Relaxed structures: SrPd2As2

Hydrostatic pressure was applied to SrPd2As2. The atoms and the lattice relaxed at each pressure.

SrPd2As2 (I4/mmm), relaxed in LDA (VASP):
{"group": "I4/mmm", "cell": {"a": 4.323, "c": 10.142}, "sites": [["As", "4e", 0, 0, 0.3757], ["Pd", "4d", 0, 0.5, 0.25], ["Sr", "2a", 0, 0, 0]]}

SrPd2As2 (I4/mmm), at 2 GPa, relaxed in LDA (VASP):
{"group": "I4/mmm", "cell": {"a": 4.291, "c": 10.099}, "sites": [["As", "4e", 0, 0, 0.3768], ["Pd", "4d", 0, 0.5, 0.25], ["Sr", "2a", 0, 0, 0]]}

SrPd2As2 (I4/mmm), at 2 GPa, relaxed in PBE (GPAW):
{"group": "I4/mmm", "cell": {"a": 4.405, "c": 10.302}, "sites": [["As", "4e", 0, 0, 0.3763], ["Pd", "4d", 0, 0.5, 0.25], ["Sr", "2a", 0, 0, 0]]}

SrPd2As2 (I4/mmm), at 2 GPa, relaxed in r2SCAN (VASP):
{"group": "I4/mmm", "cell": {"a": 4.361, "c": 10.261}, "sites": [["As", "4e", 0, 0, 0.3774], ["Pd", "4d", 0, 0.5, 0.25], ["Sr", "2a", 0, 0, 0]]}

SrPd2As2 (I4/mmm), at 4 GPa, relaxed in LDA (VASP):
{"group": "I4/mmm", "cell": {"a": 4.262, "c": 10.061}, "sites": [["As", "4e", 0, 0, 0.3776], ["Pd", "4d", 0, 0.5, 0.25], ["Sr", "2a", 0, 0, 0]]}

SrPd2As2 (I4/mmm), at 4 GPa, relaxed in PBE (GPAW):
{"group": "I4/mmm", "cell": {"a": 4.37, "c": 10.247}, "sites": [["As", "4e", 0, 0, 0.3773], ["Pd", "4d", 0, 0.5, 0.25], ["Sr", "2a", 0, 0, 0]]}

SrPd2As2 (I4/mmm), at 4 GPa, relaxed in r2SCAN (VASP):
{"group": "I4/mmm", "cell": {"a": 4.33, "c": 10.211}, "sites": [["As", "4e", 0, 0, 0.3783], ["Pd", "4d", 0, 0.5, 0.25], ["Sr", "2a", 0, 0, 0]]}

SrPd2As2 (I4/mmm), at 8 GPa, relaxed in LDA (VASP):
{"group": "I4/mmm", "cell": {"a": 4.211, "c": 9.996}, "sites": [["As", "4e", 0, 0, 0.379], ["Pd", "4d", 0, 0.5, 0.25], ["Sr", "2a", 0, 0, 0]]}

SrPd2As2 (I4/mmm), at 8 GPa, relaxed in PBE (GPAW):
{"group": "I4/mmm", "cell": {"a": 4.309, "c": 10.161}, "sites": [["As", "4e", 0, 0, 0.3788], ["Pd", "4d", 0, 0.5, 0.25], ["Sr", "2a", 0, 0, 0]]}

SrPd2As2 (I4/mmm), at 8 GPa, relaxed in r2SCAN (VASP):
{"group": "I4/mmm", "cell": {"a": 4.275, "c": 10.124}, "sites": [["As", "4e", 0, 0, 0.3796], ["Pd", "4d", 0, 0.5, 0.25], ["Sr", "2a", 0, 0, 0]]}
